Computed properties of BaMgAu2Zn (I-4m2)

The starting structure is a calculated one from the Open Quantum Materials Database.

Our DFT code relaxed the cell in r2SCAN, with our DFT code's soft PAW datasets, plane waves to 500 eV, Gaussian smearing of 0.1 eV. A copy was also relaxed with the hybrid HSE06 (our DFT code).

Computing times, on virtual CPUs of a shared AMD EPYC server
Method | k-points | One run
r2SCAN (our DFT code) | 9×9×9 | 81 s on 1 CPU
r2SCAN-L (VASP) | 9×9×9 | not given
r2SCAN+SOC (our DFT code) | 9×9×9 | 2.6 min on 1 CPU
HSE06 (our DFT code) | 7×7×7 | 52 s on 4 CPUs
HSE12s+SOC (our DFT code) | 7×7×7 | 2.8 min on 16 CPUs
One run is the wall time to compute the 5-atom cell from scratch, at fixed geometry with those k-points, plus any analysis of its bands, orbitals and charges, which differs between methods.

The plasma energy is the unscreened one, from the bands' slopes on the Fermi surface, which was sampled on a fine grid of its own, and not on the k-mesh. It is not the plasmon's energy, which is shifted by transitions between bands. Among metals that have been measured, Drude fits to optical data mostly come within 10% of such values for simple and noble metals. They are up to about 40% lower for transition metals and their compounds, and lower still for strongly correlated ones. The mean over directions is a root mean square. Spin-orbit coupling can matter with Au: in tests on metals with 5d elements, it lowered the plasma energy by 5% typically and 17% at most. The resistivity is only the part that phonons cause in a perfect, ordered crystal, by the Boltzmann equation with harmonic phonons and no thermal expansion. In tests, half of 74 compounds measured 1.1 to 2 times r2SCAN's value, or 1.2 to 2.1 times PBEsol's, in part from their defects. A quarter measured more, carbides often several times as much, and a few about a third less than was computed. Spin-orbit coupling is left out, and can matter with Au: in tests with Ta, W, Re, Ir and Pt, leaving it out put the resistivity 4 to 36% low. The mean over directions is the inverse of the mean conductivity, and is near a polycrystal's value. HSE06 tends to make a metal's bands too wide and its moments too large, so a GGA is often nearer to measurement.

{"space_group": "I-4m2 (No. 119)", "abc_angstrom": [4.372, 4.372, 12.509], "angles": [90, 90, 90], "sites": [["Mg", "2d", 0.5, 0, 0.25], ["Zn", "2c", 0, 0.5, 0.25], ["Ba", "2a", 0, 0, 0], ["Au", "4e", 0, 0, 0.3777]]}

Formation energy (eV/atom): r2SCAN gives −0.600, HSE06 gives −0.544
Volume per atom (Å³): r2SCAN gives 23.91, HSE06 gives 24.39
Resistivity from phonons at 300 K (mean over directions), in μΩ cm: r2SCAN gives 18.7
Drude plasma energy (mean over directions), in eV: r2SCAN gives 4.63

It has no band gap in r2SCAN. It has none in HSE06 or HSE12s+SOC either. Local-orbital LDA in the program SIESTA disagrees on the volume per atom, giving 22.00 Å³. Local-orbital rev-vdW-DF2 in the program CP2K has no result, as it failed a test of convergence.

At 0 K, r2SCAN finds no imaginary vibration in a supercell of 135 atoms.